Crystal record: Cs4Cu3NiF12 (Im-3m)

The starting structure is that of K4MgCu3F12 (Im-3m), with Mg replaced by Ni, and K replaced by Cs.

Method
VASP relaxed the atoms and the lattice in PBE+U, with PBE PAW potentials (F, Ni_pv, Cu, Cs_sv), a 520 eV cutoff, Gaussian smearing of 0.05 eV, U = 6.2 eV on Ni d and 4×4×4 k-points along the computed cell's own vectors. r2SCAN was run once at that geometry, with no U, from the same starting spins. The spins are collinear and spin–orbit coupling is left out, so no moment has an orbital part. An atom's moment is the part within a sphere round it, so the atoms' moments needn't add up to the cell's. In a test, such moments on V to Ni lay typically 0.2 to 0.4 μB from measured ordered moments. In a test, a search of spin orders like the one below ended with antiparallel spins for three in four known antiferromagnets, and with parallel ones for seven in eight ferromagnets.

Computing times, on virtual CPUs of a shared server
Method | k-points | Work | Runs | Total CPU time
PBE+U (VASP) | 4×4×4 | 1 cell of 20 atoms, relaxed | 7 | 29 h
r2SCAN (VASP) | 4×4×4 | 1 cell of 20 atoms, fixed geometry | 1 | 3.3 h
A total includes any relaxation, mostly from another method's geometry, and further runs for band edges, spin states, other properties or references, whose cells and meshes can differ.

A machine-learned potential finds that the relaxed structure, once disturbed, distorts and gains about 47 meV per atom or more. In a metal, r2SCAN tends to overstate moments. The PBE+U formation energy is against the pure elements, each relaxed by the same method but with no U on Ni. It includes the fitted corrections of Wang et al. (2021) that the Materials Project uses: −0.462 eV for each F and −2.541 eV for each Ni. In a test on known compounds, such values lay typically 0.05 eV per atom from measured enthalpies, and over 0.18 in one case of ten. It doesn't show whether the crystal is stable against other compounds.

Results
Property | Method and value
Net spin moment of the 20-atom cell | PBE+U gives 1.00 μB, r2SCAN gives 1.00 μB
Formation energy | PBE+U gives −2.342 eV/atom
Volume | PBE+U gives 15.43 Å³ per atom

In PBE+U the state given has antiparallel spins that don't cancel, and no gap or one of under 0.1 eV. Its spins started with sizes of 3 μB on Ni and 1 μB on Cu. The crystal was first relaxed from a start with parallel spins, and two other patterns of signs were then tried at that geometry. The lower lay 36 meV per atom of Cu or Ni below the first state, so it was relaxed in its turn and is the one given. The first had parallel spins, with a net moment of 5.00 μB for this cell. An order that wasn't tried may lie lower. The relaxation kept the symmetry of the atoms and their starting spins. Any distortions of under 0.02 Å were then averaged out.

Structure
The crystal is cubic (Im-3m). Its 20-atom cell in fractional coordinates:
a, b, c = 7.374, 7.374, 7.374 Å; α, β, γ = 109.47°, 109.47°, 109.47°
F 0.25 0.5 0.75
F 0.2476 0.2476 0
F 0 0.7524 0.7524
F 0 0.2476 0.2476
F 0.2476 0 0.2476
F 0.7524 0.7524 0
F 0.7524 0 0.7524
F 0.75 0.5 0.25
F 0.5 0.75 0.25
F 0.5 0.25 0.75
F 0.75 0.25 0.5
F 0.25 0.75 0.5
Ni 0 0 0
Cu 0.5 0.5 0
Cu 0 0.5 0.5
Cu 0.5 0 0.5
Cs 0.5 0.5 0.5
Cs 0 0.5 0
Cs 0.5 0 0
Cs 0 0 0.5

Spin moments in μB, in the same order of atoms:
PBE+U: 0.09 0.03 0.03 0.03 0.03 0.03 0.03 0.09 0.09 0.09 0.09 0.09 −1.82 0.70 0.70 0.70 0.00 0.00 0.00 0.00
r2SCAN: 0.03 0.02 −0.02 −0.02 −0.02 0.02 −0.02 0.03 0.03 0.03 −0.08 −0.08 1.69 0.69 −0.66 −0.66 0.00 0.00 0.00 0.00